Relaxed structures: Zr3TiO8

Biaxial strain was applied to Zr3TiO8 in the (100) plane. Positive strain is tensile. Indices refer to the conventional cell of the ordered crystal (C222). On the tetragonal axes of the simpler crystal in which Zr and Ti aren't told apart, (100) is of the type {110}. The atoms and the rest of the lattice relaxed, so that the only stress is the imposed one.

Zr3TiO8 (C222), -0.75% biaxial strain in the (100) plane, relaxed in PBEsol (VASP):
{"group": "C222", "cell": {"a": 5.62, "b": 10.349, "c": 5.535}, "sites": [["O", "4g", 0, 0.2021, 0], ["O", "4h", 0, 0.3051, 0.5], ["O", "8l", 0.2427, 0.4584, 0.7408], ["Ti", "2c", 0, 0.5, 0.5], ["Zr", "2a", 0, 0, 0], ["Zr", "4k", 0.25, 0.25, 0.7447]]}

Zr3TiO8 (C222), -1.5% biaxial strain in the (100) plane, relaxed in PBEsol (VASP):
{"group": "C222", "cell": {"a": 5.672, "b": 10.271, "c": 5.494}, "sites": [["O", "4g", 0, 0.2031, 0], ["O", "4h", 0, 0.3044, 0.5], ["O", "8l", 0.2426, 0.4593, 0.7411], ["Ti", "2c", 0, 0.5, 0.5], ["Zr", "2a", 0, 0, 0], ["Zr", "4k", 0.25, 0.25, 0.7446]]}

Zr3TiO8 (C222), -2.25% biaxial strain in the (100) plane, relaxed in PBEsol (VASP):
{"group": "C222", "cell": {"a": 5.724, "b": 10.192, "c": 5.452}, "sites": [["O", "4g", 0, 0.2041, 0], ["O", "4h", 0, 0.3038, 0.5], ["O", "8l", 0.2425, 0.4602, 0.7414], ["Ti", "2c", 0, 0.5, 0.5], ["Zr", "2a", 0, 0, 0], ["Zr", "4k", 0.25, 0.25, 0.7445]]}

Zr3TiO8 (C222), -2.25% biaxial strain in the (100) plane, other dimensions held, relaxed in PBEsol (VASP):
{"group": "C222", "cell": {"a": 5.568, "b": 10.192, "c": 5.452}, "sites": [["O", "4g", 0, 0.2036, 0], ["O", "4h", 0, 0.3044, 0.5], ["O", "8l", 0.2426, 0.46, 0.7409], ["Ti", "2c", 0, 0.5, 0.5], ["Zr", "2a", 0, 0, 0], ["Zr", "4k", 0.25, 0.25, 0.7446]]}
